Crystal record: Ti4V4C3N (I4mm)

Ti4V4C3N was built from TiCrN (P4/nmm) by replacing 75% of the N by C in an ordered pattern, then replacing Cr by V.

How was it computed?
The geometry is from r2SCAN (our DFT code, 500 eV cutoff) under symmetry constraints. Values from the hybrid HSE06 (our DFT code), PBEsol (our DFT code) and the machine-learned potential MACE-MPA-0 follow a separate relaxation.

Computing times, on virtual CPUs of a shared AMD EPYC server
Method | k-points | One run
r2SCAN (our DFT code) | 7×7×7 | 51 s on 1 CPU
PBEsol (our DFT code) | 7×7×7 | 35 s on 1 CPU
rSCAN (VASP) | 7×7×7 | not given
HSE06 (our DFT code) | 7×7×7 | 73 s on 8 CPUs
HISS (our DFT code) | 7×7×7 | 71 s on 8 CPUs
MACE-MPA-0 | n/a | under 1 s on 1 CPU
PBEsol+DMFT (w2dynamics) | 8×8×8 | not given
One run is the wall time to compute the 12-atom cell from scratch, at fixed geometry with those k-points, plus any analysis of its bands, orbitals and charges, which differs between methods. DMFT's k-points and times are for primitive cells, which can have fewer atoms, and one run covers its bands and all the iterations of its loop.

The formation energy's elemental references include diamond-cubic C. HSE06 tends to make a metal's bands too wide and its moments too large, so a GGA is often nearer to measurement. The density of states is a broadened average over interpolated bands, and can be 20% or more from the value at the Fermi level itself.

Where are the atoms?
The crystal is tetragonal, I4mm (No. 107), with a = 4.337 Å, c = 14.591 Å. Its sites are C 4b (0, 1/2, 0.4267), 2a (0, 0, 0.5742); N 2a (0, 0, 0.0728); Ti 4b (0, 1/2, 0.0708), 2a (0, 0, 0.4293), 2a (0, 0, 0.9308); V 4b (0, 1/2, 0.2911), 2a (0, 0, 0.7093), 2a (0, 0, 0.2065).

What is known of its stability?
At 0 K, r2SCAN finds no imaginary vibration at the zone centre.

What does the calculation predict?
Property | r2SCAN | HSE06 | PBEsol | MACE-MPA-0
Formation energy (eV/atom) | −0.867 | −0.872 | −0.797 | −0.750
Volume per atom (Å³) | 11.43 | 11.24 | 11.20 | 11.44
Bulk modulus (GPa) | n/a | n/a | 226 | 233
Density of states within 0.4 eV of E_F (states/eV per atom) | 0.63 | 0.44 | 0.69 | n/a
Shear modulus (GPa) | n/a | n/a | 133 | 129
Debye temperature from elasticity (K) | n/a | n/a | 727 | 719
Highest phonon at Γ (cm⁻¹) | 661 | n/a | 661 | 634

It has no band gap in r2SCAN, and the states at the Fermi level are mainly V d and Ti d. It has none in HSE06 or HISS either. Dynamical mean-field theory (PBEsol+DMFT in w2dynamics; U = 4.6 eV and J = 0.57 eV on Ti d; U = 5.8 eV and J = 0.64 eV on V d; a static U of 6 eV on N p) describes the paramagnet at 600 K. Such results depend on U and J, and some true Mott insulators stay metals. The paramagnet is a Fermi liquid. It has a mass enhancement of 1.4 and no large unscreened d moment.